Relaxed structures: Co2PtNi2Al5

In Co2PtNi2Al5, every Pt atom was replaced by Ru or Rh. Each began in the structure of Co2PtNi2Al5, and the atoms and the lattice relaxed within its symmetry.

Co2PtNi2Al5 (P4mm), relaxed in r2SCAN (GPAW):
{"group": "P4mm", "cell": {"a": 2.838, "c": 15.065}, "sites": [["Al", "1b", 0.5, 0.5, 0.1058], ["Al", "1b", 0.5, 0.5, 0.2985], ["Al", "1b", 0.5, 0.5, 0.4874], ["Al", "1b", 0.5, 0.5, 0.6816], ["Al", "1b", 0.5, 0.5, 0.9161], ["Co", "1a", 0, 0, 0.0107], ["Co", "1a", 0, 0, 0.3923], ["Ni", "1a", 0, 0, 0.2025], ["Ni", "1a", 0, 0, 0.5837], ["Pt", "1a", 0, 0, 0.7996]]}

Co2PtNi2Al5 (P4mm), relaxed in mBEEF (VASP):
{"group": "P4mm", "cell": {"a": 2.826, "c": 14.896}, "sites": [["Al", "1b", 0.5, 0.5, 0.1048], ["Al", "1b", 0.5, 0.5, 0.2981], ["Al", "1b", 0.5, 0.5, 0.4887], ["Al", "1b", 0.5, 0.5, 0.6836], ["Al", "1b", 0.5, 0.5, 0.9141], ["Co", "1a", 0, 0, 0.0093], ["Co", "1a", 0, 0, 0.3924], ["Ni", "1a", 0, 0, 0.2016], ["Ni", "1a", 0, 0, 0.5855], ["Pt", "1a", 0, 0, 0.7999]]}

Co2RuNi2Al5 (P4mm), spin-polarized, relaxed in r2SCAN (GPAW):
{"group": "P4mm", "cell": {"a": 2.924, "c": 14.05}, "sites": [["Al", "1b", 0.5, 0.5, 0.0995], ["Al", "1b", 0.5, 0.5, 0.2994], ["Al", "1b", 0.5, 0.5, 0.4925], ["Al", "1b", 0.5, 0.5, 0.6942], ["Al", "1b", 0.5, 0.5, 0.9033], ["Co", "1a", 0, 0, 0.0054], ["Co", "1a", 0, 0, 0.3957], ["Ni", "1a", 0, 0, 0.2], ["Ni", "1a", 0, 0, 0.5909], ["Ru", "1a", 0, 0, 0.7972]]}

Co2RhNi2Al5 (P4mm), spin-polarized, relaxed in r2SCAN (GPAW) (doubtful):
{"group": "P4mm", "cell": {"a": 2.902, "c": 14.281}, "sites": [["Al", "1b", 0.5, 0.5, 0.0997], ["Al", "1b", 0.5, 0.5, 0.2998], ["Al", "1b", 0.5, 0.5, 0.4919], ["Al", "1b", 0.5, 0.5, 0.6903], ["Al", "1b", 0.5, 0.5, 0.9074], ["Co", "1a", 0, 0, 0.0036], ["Co", "1a", 0, 0, 0.3961], ["Ni", "1a", 0, 0, 0.1992], ["Ni", "1a", 0, 0, 0.5928], ["Rh", "1a", 0, 0, 0.7974]]}

Co2RhNi2Al5 (P4mm), spin-polarized, relaxed in mBEEF (VASP) (doubtful):
{"group": "P4mm", "cell": {"a": 2.886, "c": 14.174}, "sites": [["Al", "1b", 0.5, 0.5, 0.0995], ["Al", "1b", 0.5, 0.5, 0.2999], ["Al", "1b", 0.5, 0.5, 0.4925], ["Al", "1b", 0.5, 0.5, 0.691], ["Al", "1b", 0.5, 0.5, 0.9064], ["Co", "1a", 0, 0, 0.003], ["Co", "1a", 0, 0, 0.3967], ["Ni", "1a", 0, 0, 0.199], ["Ni", "1a", 0, 0, 0.5929], ["Rh", "1a", 0, 0, 0.7973]]}
